Na2InGaSe4 (I-42m)

This crystal was built from Ag2InGaTe4 (I-42m) by replacing Ag by Na, then replacing Te by Se.

Structure relaxed by HSE06 in our DFT code. Relaxed separately: r2SCAN (our DFT code) and r2SCAN+D3(BJ)-ATM+SOC (our DFT code).

Computing times, on virtual CPUs of a shared AMD EPYC server
Method | k-points | One run
HSE06 (our DFT code) | 6×6×6 | 2.1 min on 8 CPUs
r2SCAN (our DFT code) | 6×6×6 | 96 s on 1 CPU
r2SCAN+D3(BJ)-ATM+SOC (our DFT code) | 6×6×6 | 1.9 min on 2 CPUs
TM (VASP) | 6×6×6 | not given
TPSSh (VASP) | 3×3×3 | not given
One run is the wall time to compute the 8-atom cell from scratch, at fixed geometry with those k-points, plus any analysis of its bands, orbitals and charges, which differs between methods. Semilocal runs correct the energies, forces and stresses of TPSSh (VASP) for a coarse k-mesh, and a single run's time leaves them out.

The crystal is tetragonal (I-42m). Its primitive cell in POSCAR format:
Na2InGaSe4
1.0
-2.8803 2.8803 6.9317
2.8803 -2.8803 6.9317
2.8803 2.8803 -6.9317
Ga Na In Se
1 2 1 4
Direct
0.5 0.5 0
0.25 0.75 0.5
0.75 0.25 0.5
0 0 0
0.1571 0.629 0
0.371 0.371 0.5281
0.629 0.1571 0
0.8429 0.8429 0.4719

Na has 4 Se at 2.84 Å; In has 4 Se at 2.61 Å; Ga has 4 Se at 2.43 Å.

Property | HSE06 | r2SCAN | r2SCAN+D3(BJ)-ATM+SOC
Band gap (eV) | 1.75 | 1.24 | 1.28
Formation energy (eV/atom) | −0.929 | −0.965 | −0.957
Volume per atom (Å³) | 28.75 | 28.56 | 28.13
Harmonic-mean electron mass (m_e) | n/a | 0.191 | 0.190
Harmonic-mean hole mass (m_e) | n/a | 1.18 | 1.17

In HSE06 the gap is indirect. LDA in our DFT code disagrees on the band gap, giving 0.69 eV. Local-orbital PBEsol in the program SIESTA disagrees on the band gap, giving 0.72 eV.

At 0 K, HSE06 finds no imaginary vibration at the zone centre, though LDA in our DFT code finds almost no stiffness against one strain.